Relaxed structures: AcYTl2Se4

In AcYTl2Se4, one Tl atom in 8 (site 1 of 2) was replaced by Cd, In or Hg. All runs used one cell of 32 atoms, in which the atoms and the lattice relaxed.

Cd substituting for Tl (site 1 of 2) in AcYTl2Se4 (P2/m), 1 in 8, spin-polarized, relaxed in r2SCAN:
{"group": "C2/m", "cell": {"a": 15.137, "b": 17.432, "c": 9.171, "beta": 123.51}, "sites": [["Ac", "2c", 0, 0, 0.5], ["Ac", "2d", 0, 0.5, 0.5], ["Ac", "4h", 0, 0.248, 0.5], ["Cd", "2a", 0, 0, 0], ["Se", "4i", 0.2444, 0, 0.7072], ["Se", "4i", 0.2487, 0.5, 0.7152], ["Se", "8j", 0.0199, 0.1225, 0.2771], ["Se", "8j", 0.0214, 0.3744, 0.2869], ["Se", "8j", 0.2439, 0.2491, 0.7075], ["Tl", "2b", 0, 0.5, 0], ["Tl", "4g", 0, 0.2503, 0], ["Tl", "8j", 0.2486, 0.1243, 0.0005], ["Y", "8j", 0.2496, 0.1249, 0.4981]]}

Cd substituting for Tl (site 1 of 2) in AcYTl2Se4 (P2/m), 1 in 8, spin-polarized, relaxed in PBEsol:
{"group": "C2/m", "cell": {"a": 14.906, "b": 17.141, "c": 9.011, "beta": 123.72}, "sites": [["Ac", "2c", 0, 0, 0.5], ["Ac", "2d", 0, 0.5, 0.5], ["Ac", "4h", 0, 0.2469, 0.5], ["Cd", "2a", 0, 0, 0], ["Se", "4i", 0.2461, 0, 0.7109], ["Se", "4i", 0.2486, 0, 0.2788], ["Se", "8j", 0.0184, 0.1211, 0.2705], ["Se", "8j", 0.0199, 0.3739, 0.2836], ["Se", "8j", 0.2453, 0.2489, 0.7109], ["Tl", "2b", 0, 0.5, 0], ["Tl", "4g", 0, 0.2502, 0], ["Tl", "8j", 0.2494, 0.1245, 0.0007], ["Y", "8j", 0.2497, 0.1248, 0.4979]]}

In substituting for Tl (site 1 of 2) in AcYTl2Se4 (P2/m), 1 in 8, relaxed in r2SCAN:
{"group": "C2/m", "cell": {"a": 15.152, "b": 17.448, "c": 9.224, "beta": 123.36}, "sites": [["Ac", "2c", 0, 0, 0.5], ["Ac", "2d", 0, 0.5, 0.5], ["Ac", "4h", 0, 0.2495, 0.5], ["In", "2a", 0, 0, 0], ["Se", "4i", 0.2442, 0, 0.7076], ["Se", "4i", 0.2452, 0.5, 0.7085], ["Se", "8j", 0.0208, 0.3748, 0.2852], ["Se", "8j", 0.0213, 0.1242, 0.2837], ["Se", "8j", 0.2441, 0.2499, 0.7074], ["Tl", "2b", 0, 0.5, 0], ["Tl", "4g", 0, 0.2499, 0], ["Tl", "8j", 0.2497, 0.1248, 0.0005], ["Y", "8j", 0.2499, 0.3751, 0.5]]}

In substituting for Tl (site 1 of 2) in AcYTl2Se4 (P2/m), 1 in 8, relaxed in PBEsol:
{"group": "C2/m", "cell": {"a": 14.923, "b": 17.178, "c": 9.062, "beta": 123.49}, "sites": [["Ac", "2c", 0, 0, 0.5], ["Ac", "2d", 0, 0.5, 0.5], ["Ac", "4h", 0, 0.2492, 0.5], ["In", "2a", 0, 0, 0], ["Se", "4i", 0.2456, 0, 0.7111], ["Se", "4i", 0.2468, 0.5, 0.7123], ["Se", "8j", 0.0195, 0.3747, 0.2814], ["Se", "8j", 0.0202, 0.1239, 0.2796], ["Se", "8j", 0.2454, 0.2499, 0.7109], ["Tl", "2b", 0, 0.5, 0], ["Tl", "4g", 0, 0.2499, 0], ["Tl", "8j", 0.2498, 0.1249, 0.0005], ["Y", "8j", 0.2499, 0.3751, 0.4999]]}

Hg substituting for Tl (site 1 of 2) in AcYTl2Se4 (P2/m), 1 in 8, spin-polarized, relaxed in r2SCAN:
{"group": "C2/m", "cell": {"a": 15.147, "b": 17.459, "c": 9.181, "beta": 123.46}, "sites": [["Ac", "2c", 0, 0, 0.5], ["Ac", "2d", 0, 0.5, 0.5], ["Ac", "4h", 0, 0.2493, 0.5], ["Hg", "2a", 0, 0, 0], ["Se", "4i", 0.2442, 0, 0.7076], ["Se", "4i", 0.2468, 0.5, 0.7116], ["Se", "8j", 0.0205, 0.124, 0.281], ["Se", "8j", 0.0215, 0.3748, 0.2861], ["Se", "8j", 0.244, 0.2494, 0.7075], ["Tl", "2b", 0, 0.5, 0], ["Tl", "4g", 0, 0.2496, 0], ["Tl", "8j", 0.2469, 0.1239, 0], ["Y", "8j", 0.2499, 0.1252, 0.4994]]}

Hg substituting for Tl (site 1 of 2) in AcYTl2Se4 (P2/m), 1 in 8, spin-polarized, relaxed in PBEsol:
{"group": "C2/m", "cell": {"a": 14.914, "b": 17.189, "c": 9.02, "beta": 123.66}, "sites": [["Ac", "2c", 0, 0, 0.5], ["Ac", "2d", 0, 0.5, 0.5], ["Ac", "4h", 0, 0.2488, 0.5], ["Hg", "2a", 0, 0, 0], ["Se", "4i", 0.2459, 0, 0.7113], ["Se", "4i", 0.249, 0.5, 0.7167], ["Se", "8j", 0.0191, 0.1234, 0.2762], ["Se", "8j", 0.0201, 0.3747, 0.2823], ["Se", "8j", 0.2454, 0.2493, 0.711], ["Tl", "2b", 0, 0.5, 0], ["Tl", "4g", 0, 0.2496, 0], ["Tl", "8j", 0.2477, 0.124, 0.0001], ["Y", "8j", 0.2499, 0.1251, 0.4993]]}
